Computed properties of VSnS3Se (Pm)

VSnS3Se was modelled from TaSnS3Se (Pm; itself made from SnS2 by substitution) by replacing Ta by V.

How was it computed?
VASP relaxed the cell in r2SCAN+rVV10, with PBE PAW potentials (S, V_sv, Se, Sn_d), a 500 eV cutoff, Gaussian smearing of 0.1 eV. That geometry also served for EV93 (VASP). A copy was also relaxed with rev-vdW-DF2 (VASP).

Computing times, on virtual CPUs of a shared AMD EPYC server
Method | k-points | One run
r2SCAN+rVV10 (VASP) | 6×10×5 | not given
rev-vdW-DF2 (VASP) | 6×10×5 | not given
EV93 (VASP) | 6×10×5 | not given
PBEsol+DMFT (w2dynamics) | 10×6×6 | 9.4 min on 8 CPUs
One run is the wall time to compute the 6-atom cell from scratch, at fixed geometry with those k-points, plus any analysis of its bands, orbitals and charges, which differs between methods. DMFT's k-points and times are for primitive cells, which can have fewer atoms, and one run covers its bands and all the iterations of its loop.

r2SCAN+rVV10 tends to overstate a metal's moments. The formation energy's elemental references include the S8 molecule. EV93 is Engel and Vosko's GGA, whose exchange was fitted to atoms' potentials and not to energies. The density of states is a broadened average over interpolated bands, and can be 20% or more from the value at the Fermi level itself. The spins were started parallel, and another order may lie lower.

Where are the atoms?
The crystal is monoclinic, Pm (No. 6), with a = 5.847 Å, b = 3.512 Å, c = 6.315 Å, β = 90.6°. Its sites are S 1a (0.237, 0, 0.182), 1a (0.760, 0, 0.803), 1b (0.242, 1/2, 0.662); Se 1b (0.746, 1/2, 0.355); Sn 1b (0.982, 1/2, 0.999); V 1a (0.033, 0, 0.499).

What does the calculation predict?
Formation energy (eV/atom): r2SCAN+rVV10 gives −0.709, rev-vdW-DF2 gives −0.622
Spin moment per atom (μB): r2SCAN+rVV10 gives 0.17, rev-vdW-DF2 gives 0.10, EV93 gives 0.16
Volume per atom (Å³): r2SCAN+rVV10 gives 21.61, rev-vdW-DF2 gives 21.36
Density of states at E_F (states/eV per atom): r2SCAN+rVV10 gives 0.23, rev-vdW-DF2 gives 0.43, EV93 gives 0.38

It has no band gap in r2SCAN+rVV10, and the states at the Fermi level are mainly V d and S p. Dynamical mean-field theory (PBEsol+DMFT in w2dynamics; U = 4.9 eV and J = 0.64 eV on V d; a static U of 3 eV on S p and 3 eV on Se p) describes the paramagnet at 600 K. Such results depend on U and J, and some true Mott insulators stay metals. The paramagnet is a Fermi liquid. It has a mass enhancement of 1.7 and unscreened d moments of up to 0.8 μB.